Monoclinic CdSnI2Br2 from first principles

CdSnI2Br2 was derived from PbSnCl4 (C2/m; itself made from PbI2 by substitution) by replacing Pb by Cd, then replacing Cl by Br, then replacing 50% of the Br by I in an ordered pattern.

We optimised the atoms and lattice with plane-wave rev-vdW-DF2 in VASP, keeping the symmetry. We then ran the hybrid HSE06@PBE (GPAW), GLLB-SC (GPAW) and LDA (GPAW) on the result.

Computing times, on virtual CPUs of a shared server
Method | k-points | One run
rev-vdW-DF2 (VASP) | 6×6×3 | not given
LDA (GPAW) | 6×6×3 | 2.9 min on 2 CPUs
GLLB-SC (GPAW) | 6×6×3 | 2.6 min on 2 CPUs
HSE06@PBE (GPAW) | 4×4×2 | 3.8 min on 2 CPUs
One run is the wall time to compute the 6-atom cell from scratch, at fixed geometry with those k-points, plus any analysis of its bands, orbitals and charges, which differs between methods.

Spin-orbit coupling is left out of the properties listed below, though the crystal holds I. The formation energy's elemental references include the Br2 molecule and the I2 molecule.

data_CdSnI2Br2
_symmetry_space_group_name_H-M 'C2/m'
_symmetry_Int_Tables_number 12
_cell_length_a 13.635
_cell_length_b 4.239
_cell_length_c 7.449
_cell_angle_alpha 90
_cell_angle_beta 99.27
_cell_angle_gamma 90
loop_
_atom_site_label
_atom_site_fract_x
_atom_site_fract_y
_atom_site_fract_z
I1 0.1397 0 0.8468
Br1 0.6159 0 0.3782
Sn1 0 0.5 0
Cd1 0 0 0.5

Cd has 4 Br at 2.88 and 2 I at 2.95 Å; Sn has 2 Br at 3.00 and 4 I at 3.18 Å.

Its rev-vdW-DF2 energy of mixing from CdSnBr4 and CdSnI4 in the C2/m structure is +10 meV/atom.

Property | Method and value
Band gap (eV) | rev-vdW-DF2 gives 1.66, HSE06@PBE gives 2.41, GLLB-SC gives 2.65, LDA gives 1.59
Formation energy (eV/atom) | rev-vdW-DF2 gives −0.928
Volume per atom (Å³) | rev-vdW-DF2 gives 35.41
Harmonic-mean electron mass (m_e) | GLLB-SC gives 0.744
Harmonic-mean hole mass (m_e) | GLLB-SC gives 1.04, LDA gives 0.96

In rev-vdW-DF2 the gap is indirect; the valence edge is mainly I p and Sn s.